Relaxed structures: Al8PAs5Sb2

One point defect at a time was put into Al8PAs5Sb2: Al vacancy (site 8 of 8); P-on-As antisite (site 5 of 5); P-on-Sb antisite (site 1 of 2). The perfect cell has 48 atoms. Its lattice was held, and the atoms relaxed.

A neutral Al vacancy (site 8 of 8) in Al8PAs5Sb2 (Pm), 48-atom cell, relaxed in r2SCAN:
47
Lattice="3.3325 0 -9.4165 -10.0095 0 -0.0042 0 12.2592 0" pbc="T T T"
Sb -5.869 2.03 -8.315
Sb -5.869 6.143 -8.315
Sb -5.87 10.216 -8.34
Al -3.205 2.034 -8.175
Al -3.205 6.139 -8.175
Al -3.183 10.216 -8.175
Al 0.039 0.009 -7.228
Al 0.036 4.086 -7.162
Al 0.039 8.164 -7.228
As -2.426 0 -7.014
As -2.427 4.086 -7.032
As -2.426 8.172 -7.014
As 0.762 10.216 -6.013
Al -6.849 2.024 -5.89
As 0.736 2.042 -5.949
Al -6.849 6.149 -5.89
As 0.736 6.131 -5.949
Al -6.82 10.216 -5.888
Al -3.145 4.086 -4.669
Sb -5.803 4.086 -4.628
Sb -5.78 8.175 -4.599
Al -3.109 8.23 -4.622
Al -3.109 12.202 -4.622
Sb -5.78 12.256 -4.599
Al 0.022 2.039 -3.578
Al 0.022 6.134 -3.578
Al -0.01 10.216 -3.639
As -2.435 2.044 -3.466
As -2.435 6.129 -3.466
As -2.425 10.216 -3.364
As 0.829 4.086 -2.428
As 0.831 8.185 -2.449
As 0.831 12.247 -2.449
Al -6.721 4.086 -2.142
Al -6.7 8.215 -2.11
Al -6.7 12.217 -2.11
As -5.804 2.043 -1.095
Al -3.31 2.042 -1.121
As -5.804 6.129 -1.095
Al -3.31 6.131 -1.121
As -5.748 10.216 -1.053
Al -0.296 8.191 -0.259
Al -0.296 12.241 -0.259
Al -0.223 4.086 -0.208
P -2.624 0.047 -0.083
P -2.624 8.125 -0.083
P -2.585 4.086 -0.047

A neutral Al vacancy (site 8 of 8) in Al8PAs5Sb2 (Pm), 48-atom cell, relaxed in PBEsol:
47
Lattice="3.3329 0 -9.3968 -9.9929 0 0.0021 0 12.2452 0" pbc="T T T"
Sb -5.854 2.01 -8.296
Sb -5.854 6.153 -8.296
Sb -5.845 10.204 -8.315
Al -3.192 2.02 -8.152
Al -3.192 6.144 -8.152
Al -3.164 10.204 -8.24
Al 0.045 0 -7.237
Al 0.045 4.082 -7.152
Al 0.045 8.164 -7.237
As -2.426 4.082 -7.015
As -2.422 8.186 -7.003
As -2.422 12.223 -7.003
As 0.742 10.204 -5.993
Al -6.838 2.011 -5.867
As 0.726 2.031 -5.942
As 0.726 6.132 -5.942
Al -6.838 6.152 -5.867
Al -6.818 10.204 -5.873
Sb -5.788 4.082 -4.617
Al -3.124 4.082 -4.645
Sb -5.765 8.173 -4.572
Al -3.091 8.255 -4.602
Sb -5.765 12.235 -4.572
Al -3.091 12.154 -4.602
Al 0.027 2.024 -3.564
Al 0.027 6.14 -3.564
Al -0.051 10.204 -3.629
As -2.433 2.025 -3.454
As -2.433 6.138 -3.454
As -2.471 10.204 -3.236
As 0.829 4.082 -2.425
As 0.84 8.192 -2.437
As 0.84 12.216 -2.437
Al -6.71 4.082 -2.12
Al -6.676 8.259 -2.067
Al -6.676 12.15 -2.067
As -5.794 2.025 -1.1
Al -3.299 2.02 -1.105
As -5.794 6.138 -1.1
Al -3.299 6.143 -1.105
As -5.522 10.204 -1.084
Al -0.325 8.195 -0.26
Al -0.325 12.214 -0.26
Al -0.228 4.082 -0.198
P -2.59 4.082 -0.052
P -2.656 8.183 -0.12
P -2.656 12.226 -0.12

A neutral P-on-As antisite (site 5 of 5) in Al8PAs5Sb2 (Pm), 48-atom cell, relaxed in r2SCAN:
48
Lattice="3.3325 0 -9.4165 -10.0095 0 -0.0042 0 12.2592 0" pbc="T T T"
Sb -5.884 2.035 -8.323
Sb -5.884 6.138 -8.323
Sb -5.867 10.216 -8.336
Al -3.234 2.041 -8.171
Al -3.234 6.132 -8.171
Al -3.213 10.216 -8.228
Al 0.026 -0.001 -7.168
Al 0.026 4.086 -7.168
Al 0.026 8.173 -7.168
As -2.434 4.086 -7.025
As -2.433 8.183 -7.04
As -2.433 12.249 -7.04
As 0.754 2.042 -5.963
As 0.754 6.13 -5.963
As 0.756 10.216 -5.963
Al -6.816 2.039 -5.877
Al -6.816 6.134 -5.877
Al -6.81 10.216 -5.891
Al -3.16 4.086 -4.661
Al -3.17 8.18 -4.674
Al -3.17 12.252 -4.674
Sb -5.807 4.086 -4.618
Sb -5.813 8.18 -4.606
Sb -5.813 12.252 -4.606
Al 0.048 2.038 -3.586
Al 0.048 6.135 -3.586
Al 0.034 10.216 -3.585
As -2.417 2.035 -3.473
As -2.417 6.138 -3.473
As -2.434 10.216 -3.463
As 0.829 4.086 -2.428
As 0.845 8.182 -2.427
As 0.845 12.25 -2.427
Al -6.714 4.086 -2.154
Al -6.691 8.225 -2.126
Al -6.691 12.207 -2.126
As -5.811 2.03 -1.082
Al -3.332 2.04 -1.149
As -5.811 6.143 -1.082
Al -3.332 6.132 -1.149
P -5.807 10.216 -1.077
Al -3.389 10.216 -1.148
Al -0.192 4.086 -0.183
Al -0.202 8.18 -0.196
Al -0.202 12.252 -0.196
P -2.583 4.086 -0.06
P -2.596 8.181 -0.063
P -2.596 12.251 -0.063

A neutral P-on-As antisite (site 5 of 5) in Al8PAs5Sb2 (Pm), 48-atom cell, relaxed in PBEsol:
48
Lattice="3.3329 0 -9.3968 -9.9929 0 0.0021 0 12.2452 0" pbc="T T T"
Sb -5.871 2.031 -8.304
Sb -5.871 6.133 -8.304
Sb -5.852 10.204 -8.318
Al -3.205 10.204 -8.205
Al -3.227 2.038 -8.145
Al -3.227 6.125 -8.145
Al 0.032 -0.001 -7.158
Al 0.032 4.082 -7.158
Al 0.032 8.164 -7.158
As -2.427 4.082 -7.004
As -2.426 8.174 -7.02
As -2.426 12.235 -7.02
As 0.754 2.041 -5.955
As 0.754 6.123 -5.955
As 0.756 10.204 -5.955
Al -6.8 2.036 -5.858
Al -6.8 6.127 -5.858
Al -6.793 10.204 -5.875
Al -3.159 8.172 -4.658
Al -3.159 12.237 -4.658
Sb -5.79 4.082 -4.601
Al -3.148 4.082 -4.643
Sb -5.799 8.171 -4.587
Sb -5.799 12.237 -4.587
Al 0.054 2.035 -3.581
Al 0.054 6.129 -3.581
Al 0.04 10.204 -3.58
As -2.408 2.031 -3.458
As -2.408 6.132 -3.458
As -2.426 10.204 -3.446
As 0.831 4.082 -2.425
As 0.849 8.173 -2.425
As 0.849 12.236 -2.425
Al -6.702 4.082 -2.14
Al -6.677 8.218 -2.11
Al -6.677 12.19 -2.11
As -5.8 2.027 -1.074
Al -3.326 2.038 -1.142
As -5.8 6.136 -1.074
Al -3.326 6.125 -1.142
P -5.795 10.204 -1.067
Al -3.385 10.204 -1.142
Al -0.197 4.082 -0.186
Al -0.209 8.172 -0.202
Al -0.209 12.237 -0.202
P -2.583 4.082 -0.063
P -2.597 8.173 -0.065
P -2.597 12.236 -0.065

A neutral P-on-Sb antisite (site 1 of 2) in Al8PAs5Sb2 (Pm), 48-atom cell, relaxed in r2SCAN:
48
Lattice="3.3325 0 -9.4165 -10.0095 0 -0.0042 0 12.2592 0" pbc="T T T"
Sb -5.879 2.014 -8.327
Sb -5.879 6.158 -8.327
P -5.89 10.216 -8.343
Al -3.232 2.034 -8.176
Al -3.232 6.139 -8.176
Al -3.44 10.216 -8.192
Al -0.007 8.202 -7.175
Al -0.007 12.23 -7.175
Al 0.024 4.086 -7.142
As -2.436 4.086 -7.033
As -2.485 8.209 -7.046
As -2.485 12.222 -7.046
Al -6.743 10.216 -6.1
As 0.804 10.216 -5.988
Al -6.832 2.038 -5.887
As 0.73 2.018 -5.949
Al -6.832 6.134 -5.887
As 0.73 6.155 -5.949
Al -3.173 4.086 -4.666
Sb -5.821 8.208 -4.678
Al -3.177 8.175 -4.67
Sb -5.821 12.224 -4.678
Al -3.177 12.257 -4.67
Sb -5.824 4.086 -4.624
Al 0.038 2.027 -3.557
Al 0.038 6.146 -3.557
Al 0.063 10.216 -3.599
As -2.425 2.04 -3.467
As -2.425 6.132 -3.467
As -2.418 10.216 -3.47
As 0.845 4.086 -2.426
As 0.827 8.2 -2.38
As 0.827 12.232 -2.38
Al -6.711 8.196 -2.191
Al -6.711 12.236 -2.191
Al -6.687 4.086 -2.146
As -5.787 2.018 -1.092
Al -3.298 2.026 -1.131
Al -3.298 6.146 -1.131
As -5.787 6.155 -1.092
As -5.841 10.216 -1.058
Al -3.335 10.216 -1.127
Al -0.188 4.086 -0.19
Al -0.113 8.32 -0.085
Al -0.113 12.112 -0.085
P -2.576 4.086 -0.039
P -2.53 8.203 -0.035
P -2.53 12.229 -0.035

A neutral P-on-Sb antisite (site 1 of 2) in Al8PAs5Sb2 (Pm), 48-atom cell, relaxed in PBEsol:
48
Lattice="3.3329 0 -9.3968 -9.9929 0 0.0021 0 12.2452 0" pbc="T T T"
Sb -5.866 2.014 -8.308
Sb -5.866 6.15 -8.308
P -5.876 10.204 -8.325
Al -3.224 2.031 -8.152
Al -3.224 6.132 -8.152
Al -3.438 10.204 -8.168
Al -0.005 8.194 -7.166
Al -0.005 12.215 -7.166
Al 0.031 4.082 -7.128
As -2.428 4.082 -7.014
As -2.48 8.203 -7.026
As -2.48 12.206 -7.026
Al -6.725 10.204 -6.087
As 0.807 10.204 -5.979
Al -6.819 2.036 -5.869
As 0.726 2.013 -5.941
Al -6.819 6.128 -5.869
As 0.726 6.151 -5.941
Al -3.165 4.082 -4.651
Sb -5.806 8.201 -4.663
Al -3.166 8.165 -4.652
Sb -5.806 12.208 -4.663
Al -3.166 12.243 -4.652
Sb -5.812 4.082 -4.606
Al 0.044 2.024 -3.551
Al 0.044 6.139 -3.551
Al 0.07 10.204 -3.595
As -2.417 2.04 -3.452
As -2.417 6.124 -3.452
As -2.409 10.204 -3.454
As 0.851 4.082 -2.426
As 0.828 8.191 -2.376
As 0.828 12.218 -2.376
Al -6.698 8.188 -2.18
Al -6.698 12.22 -2.18
Al -6.671 4.082 -2.128
As -5.774 2.013 -1.083
Al -3.289 2.023 -1.122
Al -3.289 6.14 -1.122
As -5.774 6.151 -1.083
Al -3.328 10.204 -1.12
As -5.828 10.204 -1.046
Al -0.193 4.082 -0.196
Al -0.116 8.311 -0.085
Al -0.116 12.097 -0.085
P -2.576 4.082 -0.038
P -2.526 8.193 -0.036
P -2.526 12.216 -0.036
